Crystal record: AuSnSb2 (Cmmm)

The starting structure is a calculated one from the Alexandria database (agm005687532).

PBEsol: plane-wave DFT (our DFT code), gave the structure
HSE06: hybrid DFT (our DFT code), relaxed for itself
PET-OMat-S: machine-learned potential, relaxed for itself
r2SCAN: meta-GGA DFT (our DFT code), relaxed for itself

Computing times, on virtual CPUs of a shared AMD EPYC server
Method | k-points | One run
PBEsol (our DFT code) | 8×9×8 | 28 s on 1 CPU
r2SCAN (our DFT code) | 8×9×8 | 28 s on 1 CPU
TM (VASP) | 8×9×8 | not given
HSE06 (our DFT code) | 7×7×7 | 42 s on 4 CPUs
PET-OMat-S | n/a | under 1 s on 1 CPU
One run is the wall time to compute the 4-atom cell from scratch, at fixed geometry with those k-points, plus any analysis of its bands, orbitals and charges, which differs between methods.

PBEsol: This metal's shear constants change too much with the k-mesh or smearing to give. The Fermi velocity is from interpolated bands, which at times puts it 10 to 20% too low. HSE06 tends to make a metal's bands too wide and its moments too large, so a GGA is often nearer to measurement. The density of states is a broadened average over interpolated bands, and can be 20% or more from the value at the Fermi level itself.

The crystal is orthorhombic (Cmmm). Its primitive cell in fractional coordinates:
a, b, c = 5.067, 4.156, 5.067 Å; α, β, γ = 90°, 109.02°, 90°
Sn 0.5 0 0.5
Sb 0.2214 0.5 0.7786
Sb 0.7786 0.5 0.2214
Au 0 0 0

At 0 K, PBEsol finds no imaginary vibration at the zone centre, though local-orbital rev-vdW-DF2 in the program CP2K finds it unstable against strain.

Property | PBEsol | HSE06 | PET-OMat-S | r2SCAN
Formation energy (eV/atom) | −0.051 | 0.021 | −0.038 | 0.010
Volume per atom (Å³) | 25.22 | 25.64 | 26.68 | 25.79
Bulk modulus (GPa) | 72 | n/a | 54 | 70
Density of states at E_F (states/eV per atom) | 0.46 | 0.41 | n/a | 0.43
Highest phonon at Γ (cm⁻¹) | 141 | 136 | 131 | 130
Mean Fermi velocity (10⁵ m/s) | 9.4 | 9.9 | n/a | 9.7

It has no band gap in PBEsol, and the states at the Fermi level are mainly Sb p and Sn p. It has none in HSE06 either.